Relaxed structures: CsZn2BO3Cl2

Biaxial strain was applied to CsZn2BO3Cl2 in the (0001) plane. Positive strain is tensile. The atoms and the rest of the lattice relaxed, so that the only stress is the imposed one.

CsZn2BO3Cl2 (R32), relaxed in HSE06:
{"group": "R32", "cell": {"a": 4.999, "c": 29.188}, "sites": [["B", "3b", 0, 0, 0.5], ["Cl", "6c", 0, 0, 0.2688], ["Cs", "3a", 0, 0, 0], ["O", "9e", 0, 0.2747, 0.5], ["Zn", "6c", 0, 0, 0.1907]]}

CsZn2BO3Cl2 (R32), -0.5% biaxial strain in the (0001) plane, relaxed in HSE06:
{"group": "R32", "cell": {"a": 4.974, "c": 29.373}, "sites": [["B", "3b", 0, 0, 0.5], ["Cl", "6c", 0, 0, 0.2687], ["Cs", "3a", 0, 0, 0], ["O", "9e", 0, 0.2757, 0.5], ["Zn", "6c", 0, 0, 0.1912]]}

CsZn2BO3Cl2 (R32), -0.5% biaxial strain in the (0001) plane, relaxed in PBEsol:
{"group": "R32", "cell": {"a": 4.967, "c": 28.536}, "sites": [["B", "3b", 0, 0, 0.5], ["Cl", "6c", 0, 0, 0.2703], ["Cs", "3a", 0, 0, 0], ["O", "9e", 0, 0.2773, 0.5], ["Zn", "6c", 0, 0, 0.1915]]}

CsZn2BO3Cl2 (R32), -0.5% biaxial strain in the (0001) plane, relaxed in r2SCAN:
{"group": "R32", "cell": {"a": 4.967, "c": 29.129}, "sites": [["B", "3b", 0, 0, 0.5], ["Cl", "6c", 0, 0, 0.2686], ["Cs", "3a", 0, 0, 0], ["O", "9e", 0, 0.2766, 0.5], ["Zn", "6c", 0, 0, 0.191]]}

CsZn2BO3Cl2 (R32), -1% biaxial strain in the (0001) plane, relaxed in HSE06:
{"group": "R32", "cell": {"a": 4.949, "c": 29.557}, "sites": [["B", "3b", 0, 0, 0.5], ["Cl", "6c", 0, 0, 0.2686], ["Cs", "3a", 0, 0, 0], ["O", "9e", 0, 0.2768, 0.5], ["Zn", "6c", 0, 0, 0.1917]]}

CsZn2BO3Cl2 (R32), -1% biaxial strain in the (0001) plane, relaxed in PBEsol:
{"group": "R32", "cell": {"a": 4.942, "c": 28.732}, "sites": [["B", "3b", 0, 0, 0.5], ["Cl", "6c", 0, 0, 0.2701], ["Cs", "3a", 0, 0, 0], ["O", "9e", 0, 0.2784, 0.5], ["Zn", "6c", 0, 0, 0.192]]}

CsZn2BO3Cl2 (R32), -1% biaxial strain in the (0001) plane, relaxed in r2SCAN:
{"group": "R32", "cell": {"a": 4.942, "c": 29.327}, "sites": [["B", "3b", 0, 0, 0.5], ["Cl", "6c", 0, 0, 0.2685], ["Cs", "3a", 0, 0, 0], ["O", "9e", 0, 0.2776, 0.5], ["Zn", "6c", 0, 0, 0.1915]]}

CsZn2BO3Cl2 (R32), -1.5% biaxial strain in the (0001) plane, relaxed in HSE06:
{"group": "R32", "cell": {"a": 4.924, "c": 29.74}, "sites": [["B", "3b", 0, 0, 0.5], ["Cl", "6c", 0, 0, 0.2685], ["Cs", "3a", 0, 0, 0], ["O", "9e", 0, 0.2778, 0.5], ["Zn", "6c", 0, 0, 0.1921]]}

CsZn2BO3Cl2 (R32), -1.5% biaxial strain in the (0001) plane, relaxed in PBEsol:
{"group": "R32", "cell": {"a": 4.917, "c": 28.928}, "sites": [["B", "3b", 0, 0, 0.5], ["Cl", "6c", 0, 0, 0.27], ["Cs", "3a", 0, 0, 0], ["O", "9e", 0, 0.2794, 0.5], ["Zn", "6c", 0, 0, 0.1925]]}

CsZn2BO3Cl2 (R32), -1.5% biaxial strain in the (0001) plane, relaxed in r2SCAN:
{"group": "R32", "cell": {"a": 4.917, "c": 29.525}, "sites": [["B", "3b", 0, 0, 0.5], ["Cl", "6c", 0, 0, 0.2684], ["Cs", "3a", 0, 0, 0], ["O", "9e", 0, 0.2786, 0.5], ["Zn", "6c", 0, 0, 0.192]]}

CsZn2BO3Cl2 (R32), -1.5% biaxial strain in the (0001) plane, other dimensions held, relaxed in HSE06:
{"group": "R32", "cell": {"a": 4.924, "c": 29.191}, "sites": [["B", "3b", 0, 0, 0.5], ["Cl", "6c", 0, 0, 0.2698], ["Cs", "3a", 0, 0, 0], ["O", "9e", 0, 0.2776, 0.5], ["Zn", "6c", 0, 0, 0.1923]]}

CsZn2BO3Cl2 (R32), -1.5% biaxial strain in the (0001) plane, other dimensions held, relaxed in PBEsol:
{"group": "R32", "cell": {"a": 4.917, "c": 28.339}, "sites": [["B", "3b", 0, 0, 0.5], ["Cl", "6c", 0, 0, 0.2714], ["Cs", "3a", 0, 0, 0], ["O", "9e", 0, 0.2792, 0.5], ["Zn", "6c", 0, 0, 0.1927]]}

CsZn2BO3Cl2 (R32), -1.5% biaxial strain in the (0001) plane, other dimensions held, relaxed in r2SCAN:
{"group": "R32", "cell": {"a": 4.917, "c": 28.929}, "sites": [["B", "3b", 0, 0, 0.5], ["Cl", "6c", 0, 0, 0.2697], ["Cs", "3a", 0, 0, 0], ["O", "9e", 0, 0.2784, 0.5], ["Zn", "6c", 0, 0, 0.1921]]}
